Relaxed structures from a DFT study of Si on Se's site in As2Se3 (P21/c)

They can include metastable forms and reference structures, such as a clean host or a free molecule. Learned potentials proposed many of the starting structures, and made any amorphous part.

A periodic cell (As24Se35Si, charge +1, atomic moments summing to 0.5 μB), relaxed in r2SCAN+rVV10:
60
Lattice="0 9.9959 0 0.1042 0 12.0943 12.9675 0 0.0064" pbc="T T T"
As 8.158 6.702 0.135
As 12.472 6.661 0.053
As 3.736 6.826 0.224
Se 8.886 8.769 1.093
Se 12.951 8.734 1.173
Se 4.348 8.88 1.266
Se 10.492 1.926 1.494
Se 6.102 2.088 1.54
Se 1.778 2.225 1.597
Se 10.885 5.763 1.712
Se 6.577 5.968 1.838
Se 2.209 5.894 1.866
As 10.374 7.874 2.754
As 6.026 8.111 2.832
As 1.403 7.897 2.914
As 0.134 3.242 3.122
As 9.037 2.912 3.185
As 4.754 3.115 3.289
Se 8.443 0.812 4.209
Se 4.108 0.99 4.266
Se 12.948 1.113 4.26
Se 8.881 6.958 4.476
Se 4.704 7.044 4.586
Se 6.393 3.812 4.914
Se 10.516 3.754 4.909
Se 1.451 4.471 4.871
Si 0.525 6.622 4.96
As 6.969 1.724 5.934
As 10.304 8.358 5.873
As 11.329 1.753 5.961
As 2.724 1.676 6.075
As 2.058 8.124 6.206
As 6.125 8.232 6.211
Se 11.644 6.366 6.567
Se 6.718 6.141 7.228
Se 2.709 6.109 7.331
Se 8.395 2.888 7.564
Se 4.144 2.95 7.568
Se 12.69 2.994 7.572
Se 0.522 9.165 7.822
Se 9.092 8.919 7.858
Se 4.69 9.088 7.984
As 12.943 7.07 8.789
As 8.331 6.827 8.868
As 4.156 6.997 9.049
As 6.953 1.932 9.281
As 11.338 1.905 9.288
As 2.664 2.033 9.284
Se 10.709 4.021 10.244
Se 6.446 4.071 10.288
Se 2.09 4.162 10.262
Se 11.321 7.913 10.412
Se 2.53 8.01 10.614
Se 6.977 7.952 10.553
Se 8.53 1.126 10.934
Se 4.184 1.234 10.993
Se 12.944 1.195 10.963
As 0.549 3.299 11.948
As 9.205 3.169 11.97
As 4.861 3.298 11.985

A periodic cell (As24Se35Si, charge +1, atomic moments summing to 0.5 μB), relaxed in r2SCAN+rVV10:
60
Lattice="0 9.9959 0 0.1042 0 12.0943 12.9675 0 0.0064" pbc="T T T"
As 3.752 6.692 0.173
As 8.118 6.737 0.166
As 12.442 6.858 0.193
Se 4.449 8.723 1.23
Se 0.145 8.904 1.231
Se 1.638 2.221 1.329
Se 8.64 8.788 1.275
Se 6.302 1.954 1.511
Se 10.704 1.876 1.575
Se 6.606 5.817 1.868
Se 2.207 5.915 1.893
Se 10.891 6.004 1.883
As 12.675 3.211 2.411
As 5.994 7.907 2.909
As 1.678 8.04 2.902
As 10.256 8.078 2.925
As 4.938 2.953 3.246
As 9.02 2.946 3.286
Se 4.422 0.805 4.21
Se 8.61 0.78 4.244
Si 0.304 1.839 4.271
Se 4.593 6.878 4.626
Se 0.246 6.996 4.583
Se 8.919 7.002 4.648
Se 1.897 3.367 4.945
Se 6.608 3.694 4.87
Se 10.592 3.838 4.884
As 11.424 1.786 5.878
As 2.997 1.51 6.034
As 7.101 1.615 5.997
As 1.684 8.15 6.186
As 6.006 8.112 6.208
As 10.348 8.2 6.248
Se 2.299 6.085 7.226
Se 6.699 6.089 7.281
Se 10.997 6.147 7.289
Se 4.413 2.85 7.496
Se 8.502 2.849 7.598
Se 12.744 2.897 7.551
Se 0.209 9.038 7.915
Se 4.494 8.977 7.916
Se 8.813 9.046 7.952
As 3.871 6.864 8.907
As 8.237 6.926 8.951
As 12.564 6.947 8.958
As 2.951 1.878 9.213
As 11.295 1.878 9.203
As 7.13 1.855 9.351
Se 2.416 4.058 10.045
Se 10.713 4.039 10.175
Se 6.608 4.01 10.328
Se 2.498 7.925 10.636
Se 11.152 8.023 10.643
Se 6.798 7.926 10.654
Se 12.983 1.229 10.796
Se 4.376 1.136 11.012
Se 8.718 1.121 11.047
As 0.676 3.379 11.575
As 5.02 3.217 12.009
As 9.348 3.246 11.968

A periodic cell (As24Se35Si), relaxed in r2SCAN+rVV10:
60
Lattice="0 9.9959 0 0.1042 0 12.0943 12.9675 0 0.0064" pbc="T T T"
As 3.764 6.745 0.142
As 8.104 6.773 0.145
As 12.432 6.821 0.17
Se 4.435 8.807 1.165
Se 8.729 8.826 1.198
Se 0.13 8.875 1.196
Se 1.873 2.078 1.336
Se 10.661 1.995 1.522
Se 6.207 2.085 1.491
Se 2.243 5.934 1.863
Se 6.586 5.909 1.856
Se 10.915 5.955 1.874
As 0.201 2.944 2.844
As 5.993 8.021 2.847
As 1.681 8.069 2.874
As 10.306 8.064 2.869
As 9.173 3.038 3.228
As 4.829 3.063 3.245
Se 4.344 0.879 4.137
Se 8.586 0.905 4.196
Si 0.445 1.265 4.519
Se 0.274 7.01 4.564
Se 4.606 6.986 4.575
Se 8.931 7.031 4.594
Se 1.695 3.38 4.94
Se 6.45 3.823 4.88
Se 10.681 3.837 4.888
As 7.088 1.754 5.925
As 11.423 1.757 5.902
As 2.924 1.519 5.972
As 1.682 8.204 6.164
As 6.013 8.204 6.181
As 10.346 8.241 6.199
Se 2.326 6.124 7.18
Se 6.696 6.172 7.238
Se 10.995 6.184 7.249
Se 4.236 2.993 7.484
Se 8.47 2.98 7.543
Se 12.719 2.912 7.583
Se 4.497 9.012 7.912
Se 0.2 9.059 7.906
Se 8.825 9.087 7.913
As 3.88 6.885 8.885
As 8.237 6.979 8.92
As 12.558 6.959 8.928
As 2.806 1.981 9.188
As 7.068 1.984 9.271
As 11.286 1.955 9.266
Se 2.212 4.114 10.107
Se 6.499 4.109 10.264
Se 10.747 4.098 10.268
Se 2.493 7.967 10.595
Se 6.809 7.986 10.627
Se 11.148 8.015 10.629
Se 4.322 1.208 10.912
Se 12.94 1.234 10.88
Se 8.61 1.211 10.988
As 0.663 3.325 11.799
As 4.936 3.28 11.948
As 9.307 3.266 12.009

A periodic cell (As24Se35Si), relaxed in r2SCAN+rVV10:
60
Lattice="0 9.9959 0 0.1042 0 12.0943 12.9675 0 0.0064" pbc="T T T"
As 8.135 6.742 0.142
As 3.862 6.828 0.126
As 12.427 6.785 0.159
Se 0.105 8.837 1.24
Se 8.778 8.802 1.182
Se 4.529 8.859 1.201
Se 10.481 1.925 1.546
Se 2.064 2.052 1.482
Se 6.247 2.079 1.458
Se 6.602 5.901 1.85
Se 10.905 5.905 1.848
Se 2.333 5.966 1.805
As 1.711 8.045 2.863
As 6.06 8.015 2.876
As 10.322 8.009 2.877
As 0.733 3.321 3.073
As 8.944 2.863 3.165
As 4.838 3.08 3.194
Si 12.167 1.608 3.781
Se 8.386 0.787 4.214
Se 4.26 0.933 4.163
Se 8.925 6.944 4.585
Se 0.324 7.016 4.583
Se 4.623 7.016 4.585
Se 10.864 3.404 4.743
Se 2.135 3.825 4.913
Se 6.405 3.808 4.899
As 2.743 1.72 5.889
As 6.95 1.726 5.954
As 11.605 1.492 6.147
As 1.718 8.209 6.199
As 6.036 8.215 6.197
As 10.32 8.175 6.185
Se 10.992 6.112 7.214
Se 2.372 6.177 7.273
Se 6.666 6.165 7.254
Se 4.132 2.92 7.504
Se 8.439 2.893 7.519
Se 12.85 2.95 7.634
Se 0.177 9.038 7.903
Se 4.517 9.092 7.893
Se 8.841 9.056 7.913
As 8.248 6.941 8.914
As 12.527 6.92 8.91
As 3.938 6.99 8.93
As 2.729 1.93 9.241
As 7.01 1.955 9.243
As 11.423 2 9.348
Se 2.174 4.08 10.184
Se 6.445 4.094 10.21
Se 10.823 4.115 10.349
Se 2.526 8.015 10.632
Se 6.856 7.984 10.627
Se 11.138 7.987 10.623
Se 4.31 1.208 10.932
Se 8.589 1.225 10.937
Se 12.984 1.207 11.024
As 4.926 3.293 11.938
As 0.746 3.263 11.994
As 9.202 3.288 11.957

A periodic cell (As24Se35Si, charge -1, atomic moments summing to 0.5 μB), relaxed in r2SCAN+rVV10:
60
Lattice="0 9.9959 0 0.1042 0 12.0943 12.9675 0 0.0064" pbc="T T T"
As 12.426 6.657 0.156
As 3.717 6.82 0.179
As 8.097 6.752 0.155
Se 12.96 8.782 1.139
Se 8.812 8.788 1.2
Se 4.455 8.88 1.172
Se 6.21 2.118 1.435
Se 1.914 2.117 1.454
Se 10.914 5.797 1.859
Se 6.55 5.941 1.857
Se 2.226 6.07 1.901
Se 11.098 1.225 2.333
As 5.995 8.074 2.85
As 10.353 7.935 2.866
As 1.527 8.271 2.909
As 4.845 3.106 3.186
As 0.536 3.15 3.205
As 9.331 2.633 3.251
Si 12.827 0.974 3.986
Se 4.26 0.983 4.174
Se 8.395 0.724 4.414
Se 8.903 6.955 4.587
Se 0.248 7.056 4.596
Se 4.558 7.091 4.565
Se 6.503 3.819 4.804
Se 2.114 3.885 4.852
Se 10.513 3.716 4.983
As 11.422 1.664 5.902
As 2.735 1.817 5.88
As 6.913 1.778 5.994
As 5.985 8.245 6.196
As 10.297 8.22 6.168
As 1.605 8.307 6.195
Se 6.609 6.183 7.238
Se 10.972 6.173 7.221
Se 2.323 6.256 7.217
Se 12.826 2.904 7.458
Se 4.103 3.01 7.521
Se 8.38 2.957 7.586
Se 8.809 9.045 7.923
Se 0.087 9.089 7.928
Se 4.487 9.118 7.913
As 8.202 6.934 8.909
As 12.524 6.944 8.909
As 3.854 7.019 8.925
As 2.666 2.008 9.232
As 11.397 1.984 9.202
As 7.02 1.975 9.331
Se 10.811 4.147 10.126
Se 2.094 4.141 10.196
Se 6.365 4.11 10.234
Se 11.108 7.912 10.639
Se 2.435 8.034 10.63
Se 6.834 7.995 10.637
Se 4.214 1.223 10.922
Se 12.929 1.23 10.925
Se 8.678 1.314 11.013
As 9.352 3.404 11.885
As 0.607 3.28 11.964
As 4.85 3.291 11.951

A periodic cell (As24Se35Si), relaxed in r2SCAN+rVV10:
60
Lattice="0 9.9959 0 0.1042 0 12.0943 12.9675 0 0.0064" pbc="T T T"
As 12.403 6.672 0.139
As 3.694 6.838 0.173
As 8.085 6.804 0.166
Se 12.943 8.78 1.148
Se 8.821 8.804 1.235
Se 4.419 8.885 1.19
Se 1.957 2.159 1.44
Se 6.202 2.044 1.502
Se 10.888 5.789 1.831
Se 6.546 5.952 1.849
Se 2.202 6.048 1.884
Se 11.112 1.25 2.304
As 10.367 7.91 2.88
As 5.96 8.066 2.862
As 1.522 8.231 2.902
As 9.356 2.664 3.224
As 4.837 3.119 3.236
As 0.573 3.171 3.216
Si 12.844 0.99 3.962
Se 4.258 0.978 4.197
Se 8.397 0.724 4.338
Se 8.898 6.946 4.589
Se 0.23 7.04 4.597
Se 4.543 7.061 4.575
Se 6.494 3.82 4.84
Se 2.145 3.886 4.88
Se 10.519 3.722 4.979
As 6.92 1.726 5.933
As 11.444 1.667 5.89
As 2.775 1.823 5.92
As 5.983 8.213 6.196
As 10.293 8.217 6.157
As 1.581 8.314 6.185
Se 10.945 6.182 7.236
Se 2.293 6.271 7.226
Se 6.612 6.171 7.272
Se 8.411 2.884 7.533
Se 12.801 2.918 7.484
Se 4.157 3.036 7.552
Se 4.481 9.116 7.899
Se 8.789 9.069 7.901
Se 13.031 9.104 7.929
As 3.824 7.036 8.928
As 8.205 6.973 8.916
As 12.503 6.964 8.916
As 7.105 1.82 9.245
As 2.707 2.039 9.245
As 11.369 1.975 9.216
Se 10.662 4.146 10.135
Se 2.154 4.173 10.209
Se 6.752 4.022 10.383
Se 11.091 7.946 10.641
Se 6.812 8.02 10.639
Se 2.42 8.066 10.63
Se 4.32 1.235 10.894
Se 12.919 1.3 10.949
Se 8.686 1.181 10.998
As 8.923 3.493 11.655
As 4.914 3.228 12.025
As 0.648 3.348 11.97

A periodic cell (As48Se71Si, charge -2), relaxed in r2SCAN+rVV10:
120
Lattice="0.1042 9.9959 12.0943 -0.1042 9.9959 -12.0943 -12.9675 9.9959 -0.0064" pbc="T T T"
Se -2.435 11.953 -10.657
Se -6.499 15.907 -10.209
As -11.794 18.871 -8.978
As -3.753 12.953 -8.876
Se -4.466 10.85 -7.917
Si -12.475 20.963 -7.825
Se -8.539 17.065 -7.505
Se -12.866 17.288 -7.431
Se -2.093 13.533 -7.231
Se -6.561 13.795 -7.235
As -10.522 21.466 -6.432
As -1.385 11.427 -6.261
As -5.929 11.741 -6.181
As -2.752 8.208 -5.882
As -7.06 18.235 -5.936
As -11.388 18.287 -5.785
Se -6.393 16.192 -4.871
Se -2.08 16.175 -4.855
Se -2.105 6.155 -4.821
Se -10.728 16.196 -4.847
Se -0.152 12.773 -4.625
Se -4.481 12.937 -4.61
Se -8.842 13.017 -4.637
Se -4.265 9.068 -4.154
Se -8.53 19.086 -4.178
Se -4.254 19.1 -4.237
Se -12.895 19.062 -4.033
As -4.879 6.963 -3.157
As -9.123 16.97 -3.184
As -4.792 16.987 -3.215
As -0.55 6.914 -3.136
As -0.535 16.989 -3.133
As -10.079 22.103 -3.015
As -1.582 11.893 -2.85
As -10.239 11.992 -2.918
As -5.918 11.98 -2.882
As -6.054 22.082 -2.878
Se -10.832 14.121 -1.957
Se -2.156 14.046 -1.896
Se -6.495 14.101 -1.89
Se -2.252 4.085 -1.847
Se -10.826 24.108 -1.839
Se -10.524 17.975 -1.453
Se -6.201 17.967 -1.468
Se -1.917 18.001 -1.467
Se -1.951 7.924 -1.412
Se -6.274 7.969 -1.421
Se -0.025 1.228 -1.248
Se -8.666 11.214 -1.247
Se -4.382 11.193 -1.185
Se -12.969 21.182 -1.182
Se -8.624 21.23 -1.216
Se -4.427 21.179 -1.248
As -3.679 13.244 -0.166
As -12.315 13.277 -0.211
As -8.042 13.268 -0.182
As -3.777 3.196 -0.144
As -8.031 23.244 -0.106
As -12.32 23.258 -0.144
As -4.795 16.744 0.129
As -9.115 16.757 0.139
As -4.878 6.736 0.172
As -0.525 6.713 0.171
As -9.402 26.624 0.186
As -0.284 16.806 0.328
Se -8.645 8.723 1.15
Se -4.193 8.786 1.206
Se -12.835 18.773 1.185
Se -8.468 18.813 1.178
Se -4.179 18.791 1.194
Se -0.207 19.033 1.242
Se -10.862 12.068 1.319
Se -6.671 12.05 1.432
Se -10.946 21.965 1.44
Se -2.33 11.989 1.453
Se -6.63 21.991 1.489
Se -10.64 15.901 1.841
Se -11.051 25.952 1.752
Se -2.031 5.875 1.893
Se -6.33 15.906 1.852
Se -1.944 15.908 1.934
As -7.067 8.047 2.812
As -2.631 7.994 2.875
As -11.253 18.006 2.851
As -6.908 18.026 2.858
As -2.636 18.01 2.896
As -12.318 13.028 3.053
As -12.343 23.022 3.125
As -8.119 13.021 3.172
As -3.746 13.014 3.171
As -8.03 23.023 3.186
Se -8.645 10.843 4.051
Se -4.373 10.923 4.199
Se 0.033 10.919 4.185
Se -8.66 20.919 4.189
Se -4.027 6.97 4.587
Se -12.636 16.979 4.575
Se -8.335 17.024 4.576
Se -4.053 16.97 4.624
Se -6.504 13.836 4.793
Se -2.154 13.793 4.827
Se -10.791 23.856 4.79
Se -10.801 13.711 4.865
As -1.514 11.75 5.883
As -5.919 11.813 5.908
As -10.179 21.811 5.88
As -2.621 8.213 6.172
As -11.254 18.228 6.18
As -6.965 18.249 6.207
Se -10.573 16.162 7.198
Se -6.364 16.193 7.272
Se -4.483 13.021 7.484
Se -0.143 12.995 7.488
Se -8.571 13.254 7.614
Se -12.789 19.07 7.864
Se -8.493 19.088 7.915
As -9.08 16.95 8.924
As -1.539 11.979 9.221
Se -6.33 14.168 10.366
Se -10.533 17.975 10.611

A periodic cell (As48Se71Si, charge +2), relaxed in r2SCAN+rVV10:
120
Lattice="0.1042 9.9959 12.0943 -0.1042 9.9959 -12.0943 -12.9675 9.9959 -0.0064" pbc="T T T"
Se -6.424 15.864 -10.272
Se -2.311 11.598 -10.057
As -11.332 18.021 -9.254
As -4.248 12.741 -8.862
Si -1.105 12.298 -8.261
Se -4.742 10.711 -7.717
Se -12.757 17.031 -7.539
Se -8.43 16.981 -7.539
Se -6.576 13.765 -7.266
Se -2.658 13.733 -7.174
As -10.311 21.676 -6.227
As -1.81 11.584 -6.089
As -6.228 11.719 -6.042
As -7.009 18.198 -5.954
As -2.743 8.202 -5.937
As -11.354 18.23 -5.933
Se -2.044 6.176 -4.886
Se -10.704 16.191 -4.872
Se -6.382 16.156 -4.874
Se -2.044 16.17 -4.875
Se -0.347 12.846 -4.644
Se -8.997 13.005 -4.554
Se -8.932 22.896 -4.602
Se -4.749 12.912 -4.502
Se -8.527 19.089 -4.261
Se -4.246 9.065 -4.215
Se -12.886 19.098 -4.235
Se -4.21 19.054 -4.221
As -4.814 6.955 -3.21
As -0.492 6.99 -3.215
As -4.803 16.946 -3.214
As -9.12 16.995 -3.225
As -0.478 16.976 -3.2
As -5.939 21.781 -2.926
As -10.349 21.928 -2.863
As -6.122 11.937 -2.751
As -1.754 11.942 -2.823
As -10.416 11.982 -2.838
Se -2.445 4.113 -1.995
Se -11.009 14.114 -1.872
Se -2.301 14.086 -1.876
Se -10.908 24.062 -1.901
Se -6.685 14.084 -1.817
Se -6.212 7.966 -1.48
Se -1.907 7.986 -1.489
Se -10.508 18.041 -1.513
Se -6.18 18.011 -1.496
Se -1.898 17.986 -1.48
Se -0.218 1.213 -1.165
Se -0.135 11.196 -1.188
Se -8.705 21.164 -1.229
Se -8.892 11.208 -1.125
Se -4.476 11.188 -1.145
Se -4.41 21.118 -1.147
As -12.535 13.28 -0.172
As -12.444 23.257 -0.17
As -8.193 13.263 -0.099
As -3.805 13.253 -0.135
As -8.12 23.171 -0.118
As -4.804 6.756 0.117
As -0.5 6.762 0.108
As -9.062 16.85 0.064
As -4.816 16.759 0.118
As -0.492 16.773 0.123
As -9.153 26.74 0.114
Se -8.461 8.785 1.161
Se -4.148 8.788 1.176
Se -12.839 18.805 1.163
Se -4.167 18.788 1.212
Se -8.422 18.865 1.179
Se -12.8 28.817 1.18
Se -6.75 12.02 1.447
Se -2.39 12.021 1.446
Se -11.034 22.045 1.436
Se -11.195 12.098 1.515
Se -6.791 21.945 1.497
Se -10.576 15.978 1.748
Se -2.03 5.878 1.803
Se -6.35 15.893 1.811
Se -2 15.885 1.827
Se -10.66 25.901 1.838
As -6.911 7.98 2.837
As -2.578 7.98 2.839
As -11.222 18.054 2.803
As -6.899 17.994 2.857
As -2.599 17.972 2.867
As -12.206 13.658 3.06
As -8.115 13.035 3.182
As -3.81 13.011 3.17
As -12.463 23.034 3.176
As -8.173 23.03 3.224
Se -8.723 10.895 4.135
Se -4.385 10.866 4.123
Se -0.045 10.907 4.17
Se -8.749 20.919 4.22
Se -12.604 17.024 4.543
Se -3.993 6.971 4.565
Se -4.012 16.934 4.568
Se -8.344 16.983 4.559
Se -6.552 13.756 4.879
Se -2.252 13.775 4.86
Se -10.902 23.823 4.859
Se -10.781 13.835 4.952
As -5.911 11.656 5.836
As -1.59 11.713 5.878
As -10.283 21.773 5.931
As -2.586 8.212 6.15
As -6.945 18.185 6.177
As -11.241 18.256 6.168
Se -6.287 16.142 7.231
Se -10.621 16.208 7.235
Se -4.502 12.873 7.463
Se -0.232 12.954 7.516
Se -12.787 19.091 7.873
Se -8.429 19.067 7.906
As -9.052 16.969 8.909
As -1.662 11.936 9.212
Se -6.183 13.971 10.332
Se -10.448 17.988 10.628
As -4.038 13.419 11.645

A periodic cell (As48Se71Si, charge -1, atomic moments summing to 0.5 μB), relaxed in r2SCAN+rVV10:
120
Lattice="0.1042 9.9959 12.0943 -0.1042 9.9959 -12.0943 -12.9675 9.9959 -0.0064" pbc="T T T"
Se -6.478 15.902 -10.244
Se -1.927 11.207 -9.772
As -11.471 18.118 -9.218
As -3.703 12.626 -8.879
Si -0.232 10.947 -8.089
Se -4.634 10.705 -7.71
Se -12.801 16.98 -7.515
Se -8.475 17.037 -7.532
Se -6.594 13.789 -7.299
Se -2.527 13.705 -7.136
As -1.634 11.656 -6.192
As -10.306 21.747 -6.212
As -6.112 11.758 -6.126
As -2.746 8.213 -5.935
As -7.062 18.232 -5.928
As -11.441 18.258 -5.931
Se -2.083 6.167 -4.869
Se -2.074 16.144 -4.888
Se -10.742 16.21 -4.891
Se -6.411 16.175 -4.884
Se -0.231 12.876 -4.619
Se -8.952 13.015 -4.595
Se -4.674 12.976 -4.554
Se -8.917 22.909 -4.562
Se -4.256 9.055 -4.206
Se -12.942 19.08 -4.195
Se -8.572 19.088 -4.21
Se -4.223 19.059 -4.2
As -4.825 6.938 -3.199
As -0.52 6.951 -3.197
As -4.834 16.943 -3.212
As -0.497 16.926 -3.221
As -9.166 16.971 -3.218
As -1.678 11.941 -2.893
As -10.361 11.997 -2.87
As -10.361 21.915 -2.858
As -6.056 11.973 -2.832
As -5.988 21.934 -2.809
Se -2.281 4.131 -1.963
Se -10.943 14.119 -1.891
Se -2.253 14.061 -1.871
Se -10.944 24.049 -1.885
Se -6.618 14.093 -1.831
Se -1.929 7.95 -1.463
Se -6.223 7.959 -1.471
Se -1.9 17.914 -1.484
Se -10.557 17.983 -1.481
Se -6.207 17.988 -1.478
Se -0.115 1.212 -1.18
Se -8.807 11.206 -1.19
Se -4.456 11.173 -1.192
Se -0.135 11.159 -1.186
Se -8.792 21.163 -1.176
Se -4.367 21.277 -1.091
As -3.717 3.376 -0.194
As -3.773 13.215 -0.154
As -12.447 23.209 -0.152
As -8.15 23.233 -0.16
As -8.144 13.246 -0.125
As -12.431 13.256 -0.129
As -4.842 6.727 0.138
As -0.528 6.725 0.141
As -0.508 16.648 0.108
As -4.824 16.74 0.119
As -9.14 16.768 0.113
As -9.217 26.743 0.156
Se -12.913 28.736 1.139
Se -8.524 8.812 1.163
Se -4.174 8.783 1.175
Se -12.834 18.778 1.171
Se -8.473 18.808 1.18
Se -4.124 18.768 1.188
Se -11.033 12.077 1.449
Se -6.729 22.052 1.439
Se -6.728 12.011 1.452
Se -2.396 11.973 1.46
Se -11.041 21.999 1.455
Se -2.037 15.787 1.804
Se -10.658 15.9 1.81
Se -6.352 15.885 1.827
Se -2.018 5.871 1.868
Se -10.708 25.945 1.887
As -6.957 8.036 2.833
As -2.568 17.918 2.843
As -11.248 18.007 2.83
As -6.907 18.002 2.845
As -2.616 7.994 2.85
As -8.118 13.023 3.193
As -3.801 12.99 3.187
As -12.397 13.113 3.209
As -12.456 23.008 3.174
As -8.121 23.042 3.179
Se -8.677 10.896 4.177
Se -4.389 10.875 4.191
Se -0.052 10.884 4.178
Se -8.708 20.919 4.178
Se -4.037 6.997 4.57
Se -4.012 16.925 4.57
Se -12.639 16.986 4.562
Se -8.331 17 4.566
Se -10.788 13.823 4.857
Se -6.537 13.78 4.872
Se -2.239 13.765 4.87
Se -10.9 23.799 4.851
As -5.905 11.721 5.916
As -1.563 11.715 5.905
As -10.221 21.757 5.9
As -2.623 8.204 6.165
As -11.266 18.221 6.171
As -6.944 18.214 6.188
Se -10.591 16.181 7.229
Se -6.314 16.162 7.239
Se -4.512 12.944 7.532
Se -0.166 12.947 7.493
Se -12.796 19.06 7.885
Se -8.456 19.086 7.902
As -9.05 16.975 8.919
As -1.575 11.959 9.235
Se -6.554 14.07 10.193
Se -10.488 17.98 10.622

A periodic cell (As48Se71Si, charge +1, atomic moments summing to 0.5 μB), relaxed in r2SCAN+rVV10:
120
Lattice="0.1042 9.9959 12.0943 -0.1042 9.9959 -12.0943 -12.9675 9.9959 -0.0064" pbc="T T T"
Se -6.436 15.869 -10.264
Se -2.225 11.548 -10.016
As -11.309 18.007 -9.245
As -4.177 12.692 -8.893
Si -1.041 12.231 -8.202
Se -4.712 10.689 -7.713
Se -12.74 17.023 -7.528
Se -8.416 16.983 -7.526
Se -6.536 13.763 -7.303
Se -2.612 13.689 -7.169
As -10.366 21.675 -6.217
As -6.207 11.728 -6.067
As -1.776 11.57 -6.029
As -2.733 8.185 -5.924
As -11.34 18.217 -5.914
As -7.015 18.204 -5.93
Se -2.04 6.157 -4.869
Se -10.69 16.176 -4.861
Se -6.361 16.156 -4.871
Se -2.028 16.163 -4.87
Se -0.355 12.862 -4.574
Se -8.992 13.001 -4.558
Se -9 22.851 -4.566
Se -4.748 12.924 -4.502
Se -4.231 9.05 -4.198
Se -12.876 19.083 -4.216
Se -8.525 19.076 -4.224
Se -4.202 19.062 -4.202
As -4.811 6.933 -3.199
As -0.482 6.967 -3.203
As -4.79 16.947 -3.205
As -9.101 16.965 -3.211
As -0.463 16.964 -3.194
As -6.126 11.936 -2.76
As -1.793 11.943 -2.783
As -10.41 11.975 -2.841
As -10.435 21.888 -2.831
As -6.071 21.904 -2.83
Se -2.313 4.121 -1.919
Se -10.994 14.101 -1.86
Se -11.002 24.041 -1.891
Se -6.681 14.078 -1.807
Se -2.338 14.086 -1.832
Se -6.204 7.962 -1.473
Se -1.894 7.963 -1.473
Se -10.499 18.005 -1.499
Se -6.176 18.001 -1.487
Se -1.882 17.975 -1.473
Se -0.174 1.182 -1.157
Se -8.851 21.154 -1.159
Se -8.883 11.2 -1.126
Se -4.499 11.18 -1.133
Se -0.205 11.174 -1.137
Se -4.462 21.28 -1.087
As -3.889 3.421 -0.248
As -12.52 13.25 -0.157
As -8.207 23.246 -0.181
As -8.188 13.248 -0.086
As -3.839 13.238 -0.095
As -12.49 23.233 -0.129
As -4.801 6.74 0.127
As -0.494 6.741 0.132
As -9.043 16.841 0.084
As -4.814 16.751 0.122
As -0.483 16.757 0.132
As -9.136 26.74 0.125
Se -8.451 8.788 1.176
Se -4.158 8.787 1.191
Se -12.818 18.789 1.173
Se -4.143 18.784 1.197
Se -8.4 18.865 1.184
Se -12.779 28.796 1.189
Se -6.785 22.034 1.438
Se -6.761 12.007 1.477
Se -2.435 12.008 1.495
Se -11.161 12.078 1.53
Se -11.084 22.021 1.477
Se -2.033 5.876 1.828
Se -6.333 15.881 1.829
Se -1.991 15.868 1.835
Se -10.552 15.966 1.774
Se -10.637 25.886 1.848
As -6.892 7.989 2.85
As -11.203 18.048 2.817
As -2.586 7.988 2.852
As -6.875 17.997 2.856
As -2.588 17.965 2.864
As -12.196 13.625 3.074
As -8.145 13.015 3.211
As -3.85 13.001 3.226
As -12.503 23.017 3.208
As -8.152 23.04 3.188
Se -8.751 10.876 4.161
Se -4.42 10.865 4.196
Se -0.087 10.889 4.198
Se -8.728 20.931 4.202
Se -3.992 6.969 4.58
Se -4.002 16.93 4.571
Se -12.588 17.016 4.553
Se -8.326 17 4.561
Se -6.594 13.757 4.907
Se -2.282 13.767 4.902
Se -10.935 23.814 4.876
Se -10.781 13.843 4.968
As -5.936 11.688 5.919
As -1.61 11.709 5.923
As -10.266 21.767 5.916
As -2.592 8.211 6.173
As -11.229 18.247 6.181
As -6.937 18.211 6.181
Se -6.292 16.162 7.23
Se -10.589 16.205 7.25
Se -4.565 12.917 7.542
Se -0.223 12.938 7.53
Se -12.777 19.084 7.882
Se -8.428 19.091 7.903
As -9.016 16.982 8.915
As -1.645 11.95 9.256
Se -6.625 14.055 10.161
Se -10.429 17.987 10.633
